Computed properties of AuTlS2 (P4/mbm)

The starting structure is a calculated one, made by putting other elements into a structure from the Materials Project or the Crystallography Open Database and relaxing it with the learned potential PET-OMat.

Method
The geometry is from HSE06 (our DFT code, 420 eV cutoff) under symmetry constraints. Single-point runs followed with the hybrid HISS+SOC (our DFT code). Values from r2SCAN (our DFT code) and r2SCAN+SOC (our DFT code) follow a separate relaxation.

Computing times, on virtual CPUs of a shared AMD EPYC server
Method | k-points | One run
HSE06 (our DFT code) | 4×4×8 | 49 s on 4 CPUs
HSE06 (VASP) | 2×2×4 | not given
r2SCAN (our DFT code) | 4×4×8 | 41 s on 1 CPU
r2SCAN+SOC (our DFT code) | 4×4×8 | 45 s on 2 CPUs
HISS+SOC (our DFT code) | 2×2×4 | 2.6 min on 2 CPUs
One run is the wall time to compute the 8-atom cell from scratch, at fixed geometry with those k-points, plus any analysis of its bands, orbitals and charges, which differs between methods. Semilocal runs correct the energies, forces and stresses of HSE06 (VASP) and HISS+SOC (our DFT code) for a coarse k-mesh, and a single run's time leaves them out.

The formation energy's elemental references include the S8 molecule. HISS is a doubly range-separated hybrid on PBE, with exact exchange only at middle range.

Properties
Property | HSE06 | r2SCAN | r2SCAN+SOC | HISS+SOC
Band gap (eV) | 0.77 | 0.12 | 0.05 | 0.99
Formation energy (eV/atom) | −0.182 | −0.271 | −0.245 | n/a
Volume per atom (Å³) | 25.84 | 25.20 | 25.08 | n/a
Harmonic-mean electron mass (m_e) | n/a | n/a | n/a | 0.328
Harmonic-mean hole mass (m_e) | n/a | n/a | n/a | 0.48

In HSE06 the gap is indirect; the valence edge is mainly S p and Tl s.

Stability
At 0 K, PBEsol in our DFT code finds a vibration that is very soft or unstable.

Structure
The crystal is tetragonal (P4/mbm). Its primitive cell in POSCAR format:
AuTlS2
1.0
7.6936 0 0
0 7.6936 0
0 0 3.4922
S Au Tl
4 2 2
Direct
0.1451 0.645 0.5
0.855 0.355 0.5
0.355 0.1451 0.5
0.645 0.855 0.5
0 0.5 0
0.5 0 0
0 0 0
0.5 0.5 0